Relaxed structures: Au2Cu2Sn

Films of Au2Cu2Sn with (100) faces were cut to different thicknesses. Each has the bulk's composition, and bare surfaces. Indices refer to the conventional cell of the ordered crystal (P4/mbm). The in-plane lattice was held at the bulk's, and all atoms relaxed.

The (100) surface of Au2Cu2Sn (P4/mbm), 3.5 Å film, relaxed in r2SCAN:
5
Lattice="6.9904 0 0 0 3.3591 0 0 0 15.1941" pbc="T T F"
Cu 3.851 0 6.422
Au 2.056 1.68 7.153
Sn 0 0 7.597
Au 4.934 1.68 8.041
Cu 3.139 0 8.772

The (100) surface of Au2Cu2Sn (P4/mbm), 3.5 Å film, relaxed in PBEsol:
5
Lattice="6.9503 0 0 0 3.3226 0 0 0 15.1941" pbc="T T F"
Cu 3.881 0 6.432
Au 2.057 1.661 7.102
Sn 0 0 7.597
Au 4.893 1.661 8.092
Cu 3.069 0 8.762

The (100) surface of Au2Cu2Sn (P4/mbm), 6.9 Å film, relaxed in r2SCAN:
10
Lattice="6.9904 0 0 0 3.3591 0 0 0 18.6498" pbc="T T F"
Sn 0 0 6.404
Cu 3.495 0 7.032
Au 1.774 1.68 7.914
Au 5.216 1.68 7.914
Cu 0 0 9.207
Cu 3.495 0 9.442
Au 1.721 1.68 10.736
Au 5.269 1.68 10.736
Cu 0 0 11.618
Sn 3.495 0 12.245

The (100) surface of Au2Cu2Sn (P4/mbm), 6.9 Å film, relaxed in PBEsol:
10
Lattice="6.9503 0 0 0 3.3226 0 0 0 18.6498" pbc="T T F"
Sn 0 0 6.417
Cu 3.475 0 7.008
Au 1.767 1.661 7.932
Au 5.184 1.661 7.932
Cu 0 0 9.224
Cu 3.475 0 9.426
Au 1.709 1.661 10.718
Au 5.242 1.661 10.718
Cu 0 0 11.641
Sn 3.475 0 12.233

The (100) surface of Au2Cu2Sn (P4/mbm), 10.4 Å film, relaxed in r2SCAN:
15
Lattice="6.9904 0 0 0 3.3591 0 0 0 22.1055" pbc="T T F"
Au 2.548 1.68 6.611
Cu 4.54 0 6.9
Sn 0.174 0 7.179
Cu 2.578 0 8.594
Au 4.679 1.68 8.903
Au 0.752 1.68 9.537
Cu 5.958 0 10.456
Sn 3.495 0 11.053
Cu 1.033 0 11.65
Au 6.239 1.68 12.569
Au 2.311 1.68 13.203
Cu 4.412 0 13.512
Sn 6.817 0 14.926
Cu 2.451 0 15.205
Au 4.442 1.68 15.495

The (100) surface of Au2Cu2Sn (P4/mbm), 10.4 Å film, relaxed in PBEsol:
15
Lattice="6.9503 0 0 0 3.3226 0 0 0 22.1055" pbc="T T F"
Cu 4.257 0 6.741
Au 2.248 1.661 6.657
Sn 6.92 0 7.409
Cu 2.577 0 8.604
Au 4.675 1.661 8.687
Au 1.018 1.661 9.856
Cu 6.005 0 10.182
Sn 3.475 0 11.053
Cu 0.945 0 11.923
Au 5.932 1.661 12.25
Au 2.276 1.661 13.418
Cu 4.373 0 13.502
Sn 0.03 0 14.697
Cu 2.693 0 15.364
Au 4.703 1.661 15.448

The (100) surface of Au2Cu2Sn (P4/mbm), 13.8 Å film, relaxed in r2SCAN:
20
Lattice="6.9904 0 0 0 3.3591 0 0 0 25.5612" pbc="T T F"
Cu 4.1 0 6.632
Au 2.14 1.68 6.858
Sn 6.878 0 7.179
Au 4.845 1.68 8.448
Cu 2.808 0 8.808
Au 0.996 1.68 9.684
Cu 6.037 0 10.072
Sn 3.652 0 11.252
Cu 1.038 0 11.734
Au 5.953 1.68 12.179
Au 2.458 1.68 13.382
Cu 4.533 0 13.827
Sn 0.157 0 14.309
Cu 2.542 0 15.489
Au 4.491 1.68 15.878
Cu 6.304 0 16.754
Au 1.35 1.68 17.113
Sn 3.383 0 18.383
Au 5.635 1.68 18.703
Cu 0.605 0 18.929

The (100) surface of Au2Cu2Sn (P4/mbm), 13.8 Å film, relaxed in PBEsol:
20
Lattice="6.9503 0 0 0 3.3226 0 0 0 25.5612" pbc="T T F"
Cu 4.194 0 6.679
Au 2.196 1.661 6.726
Sn 6.912 0 7.373
Au 4.742 1.661 8.583
Cu 2.671 0 8.672
Au 1.055 1.661 9.828
Cu 6.038 0 10.111
Sn 3.555 0 11.129
Cu 0.982 0 11.873
Au 5.881 1.661 12.176
Au 2.406 1.661 13.386
Cu 4.457 0 13.689
Sn 0.08 0 14.433
Cu 2.563 0 15.45
Au 4.53 1.661 15.733
Cu 6.146 0 16.889
Au 1.267 1.661 16.979
Sn 3.437 0 18.189
Au 5.671 1.661 18.835
Cu 0.719 0 18.883
